Relaxed structures: Ba2In5Al3

In Ba2In5Al3, a fraction x of the Al atoms was replaced by Ga. Every composition used one cell of 10 atoms with 3 of these sites, and the atoms and the lattice relaxed.

Ba2In5Al3 (P-4m2), relaxed in PBEsol (GPAW):
{"group": "P-4m2", "cell": {"a": 4.776, "c": 11.638}, "sites": [["Al", "1d", 0, 0, 0.5], ["Al", "2g", 0, 0.5, 0.6216], ["Ba", "2g", 0, 0.5, 0.2604], ["In", "1a", 0, 0, 0], ["In", "1b", 0.5, 0.5, 0], ["In", "1c", 0.5, 0.5, 0.5], ["In", "2g", 0, 0.5, 0.8535]]}

Ba2In5Al2Ga (P-4m2), relaxed in PBEsol (GPAW):
{"group": "P-4m2", "cell": {"a": 4.778, "c": 11.589}, "sites": [["Al", "2g", 0, 0.5, 0.62], ["Ba", "2g", 0, 0.5, 0.2617], ["Ga", "1d", 0, 0, 0.5], ["In", "1a", 0, 0, 0], ["In", "1b", 0.5, 0.5, 0], ["In", "1c", 0.5, 0.5, 0.5], ["In", "2g", 0, 0.5, 0.8528]]}

Ba2In5AlGa2 (P-4m2), relaxed in PBEsol (GPAW):
{"group": "P-4m2", "cell": {"a": 4.754, "c": 11.616}, "sites": [["Al", "1d", 0, 0, 0.5], ["Ba", "2g", 0, 0.5, 0.2618], ["Ga", "2g", 0, 0.5, 0.6208], ["In", "1a", 0, 0, 0], ["In", "1b", 0.5, 0.5, 0], ["In", "1c", 0.5, 0.5, 0.5], ["In", "2g", 0, 0.5, 0.8519]]}

Ba2In5Ga3 (P-4m2), relaxed in PBEsol (GPAW):
{"group": "P-4m2", "cell": {"a": 4.765, "c": 11.575}, "sites": [["Ba", "2g", 0, 0.5, 0.2636], ["Ga", "1d", 0, 0, 0.5], ["Ga", "2g", 0, 0.5, 0.6198], ["In", "1a", 0, 0, 0], ["In", "1b", 0.5, 0.5, 0], ["In", "1c", 0.5, 0.5, 0.5], ["In", "2g", 0, 0.5, 0.8514]]}
